Sr2PtAu (P4/mmm)

Sr2PtAu was built from Ca2PtAu (P4/mmm) by replacing Ca by Sr.

Our DFT code relaxed the cell in r2SCAN, with our DFT code's soft PAW datasets, plane waves to 500 eV, Gaussian smearing of 0.1 eV. A copy was also relaxed with the hybrid HSE06 (our DFT code).

Computing times, on virtual CPUs of a shared AMD EPYC server
Method | k-points | One run
r2SCAN (our DFT code) | 10×10×5 | 32 s on 1 CPU
SCAN (VASP) | 10×10×5 | not given
TM (VASP) | 10×10×5 | not given
HSE06 (our DFT code) | 8×8×4 | 45 s on 2 CPUs
HISS (our DFT code) | 8×8×4 | 46 s on 2 CPUs
One run is the wall time to compute the 4-atom cell from scratch, at fixed geometry with those k-points, plus any analysis of its bands, orbitals and charges, which differs between methods.

The plasma energy is the unscreened one, from the bands' slopes on the Fermi surface, which was sampled on a fine grid of its own, and not on the k-mesh. It is not the plasmon's energy, which is shifted by transitions between bands. Among metals that have been measured, Drude fits to optical data mostly come within 10% of such values for simple and noble metals. They are up to about 40% lower for transition metals and their compounds, and lower still for strongly correlated ones. The mean over directions is a root mean square. Spin-orbit coupling can matter with Au and Pt: in tests on metals with 5d elements, it lowered the plasma energy by 5% typically and 17% at most. The resistivity is only the part that phonons cause in a perfect, ordered crystal, by the Boltzmann equation with harmonic phonons and no thermal expansion. In tests, half of 74 compounds measured 1.1 to 2 times r2SCAN's value, or 1.2 to 2.1 times PBEsol's, in part from their defects. A quarter measured more, carbides often several times as much, and a few about a third less than was computed. Spin-orbit coupling is left out, and can matter with Au or Pt: in tests with Ta, W, Re, Ir and Pt, leaving it out put the resistivity 4 to 36% low. The mean over directions is the inverse of the mean conductivity, and is near a polycrystal's value. HSE06 tends to make a metal's bands too wide and its moments too large, so a GGA is often nearer to measurement.

The crystal is tetragonal (P4/mmm). Its primitive cell in extended XYZ format, in Å:
4
Lattice="3.7351 0 0 0 3.7351 0 0 0 7.4884" pbc="T T T"
Sr 0 0 1.771
Sr 0 0 5.718
Pt 1.868 1.868 0
Au 1.868 1.868 3.744

Property | Method and value
Formation energy (eV/atom) | r2SCAN gives −0.808, HSE06 gives −0.732
Volume per atom (Å³) | r2SCAN gives 26.12, HSE06 gives 26.59
Resistivity from phonons at 300 K (mean over directions), in μΩ cm | r2SCAN gives 13.7
Drude plasma energy (mean over directions), in eV | r2SCAN gives 4.97

It has no band gap in r2SCAN. It has none in HSE06 or HISS either.

At 0 K, r2SCAN finds no imaginary vibration in a supercell of 128 atoms.